Relaxed structures: Ru2C

In Ru2C, every C atom was replaced by B, N or Ge. Each began in the structure of Ru2C, and the atoms and the lattice relaxed within its symmetry.

Ru2C (Pnnm), relaxed in AM05 (VASP):
{"group": "Pnnm", "cell": {"a": 4.743, "b": 4.907, "c": 2.854}, "sites": [["C", "2a", 0, 0, 0], ["Ru", "4g", 0.1452, 0.7366, 0.5]]}

Ru2C (Pnnm), relaxed in r2SCAN+SOC (our DFT code):
{"group": "Pnnm", "cell": {"a": 4.759, "b": 4.936, "c": 2.894}, "sites": [["C", "2a", 0, 0, 0], ["Ru", "4g", 0.1423, 0.7373, 0.5]]}

Ru2C (Pnnm), relaxed in OFR2 (VASP):
{"group": "Pnnm", "cell": {"a": 4.758, "b": 4.949, "c": 2.877}, "sites": [["C", "2a", 0, 0, 0], ["Ru", "4g", 0.1421, 0.7354, 0.5]]}

Ru2C (Pnnm), relaxed in LDA (SIESTA):
{"group": "Pnnm", "cell": {"a": 4.737, "b": 4.903, "c": 2.853}, "sites": [["C", "2a", 0, 0, 0], ["Ru", "4g", 0.1434, 0.7355, 0.5]]}

Ru2B (Pnnm), relaxed in r2SCAN (our DFT code):
{"group": "Pnnm", "cell": {"a": 4.804, "b": 5.026, "c": 2.907}, "sites": [["B", "2a", 0, 0, 0], ["Ru", "4g", 0.12, 0.7282, 0.5]]}

Ru2B (Pnnm), relaxed in PBEsol (our DFT code):
{"group": "Pnnm", "cell": {"a": 4.791, "b": 5.024, "c": 2.871}, "sites": [["B", "2a", 0, 0, 0], ["Ru", "4g", 0.1241, 0.7262, 0.5]]}

Ru2B (Pnnm), relaxed in r2SCAN+SOC (our DFT code):
{"group": "Pnnm", "cell": {"a": 4.804, "b": 5.028, "c": 2.906}, "sites": [["B", "2a", 0, 0, 0], ["Ru", "4g", 0.1205, 0.7282, 0.5]]}

Ru2B (Pnnm), relaxed in OFR2 (VASP):
{"group": "Pnnm", "cell": {"a": 4.794, "b": 5.04, "c": 2.89}, "sites": [["B", "2a", 0, 0, 0], ["Ru", "4g", 0.1211, 0.7262, 0.5]]}

Ru2B (Pnnm), relaxed in HSE06 (our DFT code):
{"group": "Pnnm", "cell": {"a": 4.767, "b": 5.023, "c": 2.872}, "sites": [["B", "2a", 0, 0, 0], ["Ru", "4g", 0.1203, 0.7286, 0.5]]}

Ru2N (Pnnm), relaxed in r2SCAN (our DFT code):
{"group": "Pnnm", "cell": {"a": 4.952, "b": 4.971, "c": 2.802}, "sites": [["N", "2a", 0, 0, 0], ["Ru", "4g", 0.2115, 0.7723, 0.5]]}

Ru2N (Pnnm), relaxed in PBEsol (our DFT code):
{"group": "Pnnm", "cell": {"a": 4.876, "b": 4.93, "c": 2.798}, "sites": [["N", "2a", 0, 0, 0], ["Ru", "4g", 0.1873, 0.7531, 0.5]]}

Ru2N (Pnnm), relaxed in r2SCAN+SOC (our DFT code):
{"group": "Pnnm", "cell": {"a": 4.952, "b": 4.971, "c": 2.802}, "sites": [["N", "2a", 0, 0, 0], ["Ru", "4g", 0.2112, 0.7721, 0.5]]}

Ru2N (Pnnm), relaxed in OFR2 (VASP):
{"group": "Pnnm", "cell": {"a": 4.898, "b": 4.96, "c": 2.804}, "sites": [["N", "2a", 0, 0, 0], ["Ru", "4g", 0.1868, 0.752, 0.5]]}

Ru2N (Pnnm), relaxed in HSE06 (our DFT code):
{"group": "Pnnm", "cell": {"a": 4.849, "b": 4.937, "c": 2.801}, "sites": [["N", "2a", 0, 0, 0], ["Ru", "4g", 0.1995, 0.7638, 0.5]]}

Ru2Ge (Immm), relaxed in PBEsol (our DFT code):
{"group": "Immm", "cell": {"a": 2.842, "b": 4.382, "c": 6.816}, "sites": [["Ge", "2a", 0, 0, 0], ["Ru", "4j", 0, 0.5, 0.1921]]}

Ru2Ge (Immm), relaxed in AM05 (VASP):
{"group": "Immm", "cell": {"a": 2.83, "b": 4.371, "c": 6.822}, "sites": [["Ge", "2a", 0, 0, 0], ["Ru", "4j", 0, 0.5, 0.1913]]}

Ru2Ge (Immm), relaxed in r2SCAN+SOC (our DFT code):
{"group": "Immm", "cell": {"a": 2.877, "b": 4.412, "c": 6.793}, "sites": [["Ge", "2a", 0, 0, 0], ["Ru", "4j", 0, 0.5, 0.1935]]}

Ru2Ge (Immm), relaxed in OFR2 (VASP):
{"group": "Immm", "cell": {"a": 2.864, "b": 4.394, "c": 6.801}, "sites": [["Ge", "2a", 0, 0, 0], ["Ru", "4j", 0, 0.5, 0.1931]]}

Ru2Ge (Immm), relaxed in HSE06 (our DFT code):
{"group": "Immm", "cell": {"a": 2.846, "b": 4.349, "c": 6.84}, "sites": [["Ge", "2a", 0, 0, 0], ["Ru", "4j", 0, 0.5, 0.1925]]}

Ru2Ge (Immm), relaxed in LDA (SIESTA):
{"group": "Immm", "cell": {"a": 2.81, "b": 4.372, "c": 6.837}, "sites": [["Ge", "2a", 0, 0, 0], ["Ru", "4j", 0, 0.5, 0.1911]]}

Ru2N (Pnnm), held on the lattice of Ru2C, relaxed in r2SCAN (our DFT code):
{"group": "Pnnm", "cell": {"a": 4.759, "b": 4.933, "c": 2.896}, "sites": [["N", "2a", 0, 0, 0], ["Ru", "4g", 0.1791, 0.7526, 0.5]]}

Ru2N (Pnnm), held on the lattice of Ru2C, relaxed in PBEsol (our DFT code):
{"group": "Pnnm", "cell": {"a": 4.756, "b": 4.911, "c": 2.863}, "sites": [["N", "2a", 0, 0, 0], ["Ru", "4g", 0.1772, 0.7504, 0.5]]}

Ru2N (Pnnm), held on the lattice of Ru2C, relaxed in r2SCAN+SOC (our DFT code):
{"group": "Pnnm", "cell": {"a": 4.759, "b": 4.936, "c": 2.894}, "sites": [["N", "2a", 0, 0, 0], ["Ru", "4g", 0.1789, 0.7523, 0.5]]}

Ru2N (Pnnm), held on the lattice of Ru2C, relaxed in OFR2 (VASP):
{"group": "Pnnm", "cell": {"a": 4.757, "b": 4.95, "c": 2.877}, "sites": [["N", "2a", 0, 0, 0], ["Ru", "4g", 0.1749, 0.7484, 0.5]]}

Ru2N (Pnnm), held on the lattice of Ru2C, relaxed in HSE06 (our DFT code):
{"group": "Pnnm", "cell": {"a": 4.697, "b": 4.916, "c": 2.874}, "sites": [["N", "2a", 0, 0, 0], ["Ru", "4g", 0.1861, 0.7585, 0.5]]}
